Relaxed structures: CdF2

Biaxial strain was applied to a sheet of CdF2 in its plane. Positive strain is tensile. Only the atoms relaxed in the strained cells.

A sheet of CdF2, relaxed in PBE (Quantum ESPRESSO):
3
Lattice="3.5516 0 0 -1.7758 3.0758 0 0 0 15.4755" pbc="T T F"
F 1.776 1.025 6.744
Cd 0 2.051 7.738
F 0 0 8.731

A sheet of CdF2, relaxed in LDA (GPAW):
3
Lattice="3.43 0 0 -1.715 2.9705 0 0 0 15.4755" pbc="T T F"
F 1.715 0.99 6.758
Cd 0 1.98 7.738
F 0 0 8.718

A sheet of CdF2, relaxed in PW91 (SIESTA):
3
Lattice="3.5628 0 0 -1.7814 3.0855 0 0 0 15.4755" pbc="T T F"
F 1.781 1.029 6.739
Cd 0 2.057 7.738
F 0 0 8.737

A sheet of CdF2, +1% biaxial strain in its plane, relaxed in PBE (Quantum ESPRESSO):
3
Lattice="3.587 0 0 -1.7935 3.1064 0 0 0 15.4755" pbc="T T F"
F 1.793 1.035 6.767
Cd 0 2.071 7.738
F 0 0 8.709

A sheet of CdF2, +1% biaxial strain in its plane, relaxed in LDA (GPAW):
3
Lattice="3.4643 0 0 -1.7321 3.0001 0 0 0 15.4755" pbc="T T F"
F 1.732 1 6.782
Cd 0 2 7.738
F 0 0 8.693

A sheet of CdF2, +1% biaxial strain in its plane, relaxed in r2SCAN (GPAW):
3
Lattice="3.5289 0 0 -1.7644 3.0561 0 0 0 15.4755" pbc="T T F"
F 1.764 1.019 6.77
Cd 0 2.037 7.738
F 0 0 8.705

A sheet of CdF2, +1% biaxial strain in its plane, relaxed in PW91 (SIESTA):
3
Lattice="3.5985 0 0 -1.7992 3.1164 0 0 0 15.4755" pbc="T T F"
F 1.799 1.039 6.761
Cd 0 2.078 7.738
F 0 0 8.714

A sheet of CdF2, +2% biaxial strain in its plane, relaxed in PBE (Quantum ESPRESSO):
3
Lattice="3.6225 0 0 -1.8112 3.1372 0 0 0 15.4755" pbc="T T F"
F 1.811 1.046 6.789
Cd 0 2.091 7.738
F 0 0 8.686

A sheet of CdF2, +2% biaxial strain in its plane, relaxed in LDA (GPAW):
3
Lattice="3.4986 0 0 -1.7493 3.0298 0 0 0 15.4755" pbc="T T F"
F 1.749 1.01 6.807
Cd 0 2.02 7.738
F 0 0 8.668

A sheet of CdF2, +2% biaxial strain in its plane, relaxed in r2SCAN (GPAW):
3
Lattice="3.5638 0 0 -1.7819 3.0863 0 0 0 15.4755" pbc="T T F"
F 1.782 1.029 6.796
Cd 0 2.058 7.738
F 0 0 8.68

A sheet of CdF2, +2% biaxial strain in its plane, relaxed in PW91 (SIESTA):
3
Lattice="3.6341 0 0 -1.817 3.1472 0 0 0 15.4755" pbc="T T F"
F 1.817 1.049 6.783
Cd 0 2.098 7.738
F 0 0 8.693

A sheet of CdF2, +3% biaxial strain in its plane, relaxed in PBE (Quantum ESPRESSO):
3
Lattice="3.658 0 0 -1.829 3.1679 0 0 0 15.4755" pbc="T T F"
F 1.829 1.056 6.811
Cd 0 2.112 7.738
F 0 0 8.665

A sheet of CdF2, +3% biaxial strain in its plane, relaxed in LDA (GPAW):
3
Lattice="3.5329 0 0 -1.7664 3.0595 0 0 0 15.4755" pbc="T T F"
F 1.766 1.02 6.832
Cd 0 2.04 7.738
F 0 0 8.644

A sheet of CdF2, +3% biaxial strain in its plane, relaxed in r2SCAN (GPAW):
3
Lattice="3.5987 0 0 -1.7994 3.1166 0 0 0 15.4755" pbc="T T F"
F 1.799 1.039 6.816
Cd 0 2.078 7.738
F 0 0 8.66

A sheet of CdF2, +3% biaxial strain in its plane, relaxed in PW91 (SIESTA):
3
Lattice="3.6697 0 0 -1.8349 3.1781 0 0 0 15.4755" pbc="T T F"
F 1.835 1.059 6.805
Cd 0 2.119 7.738
F 0 0 8.67
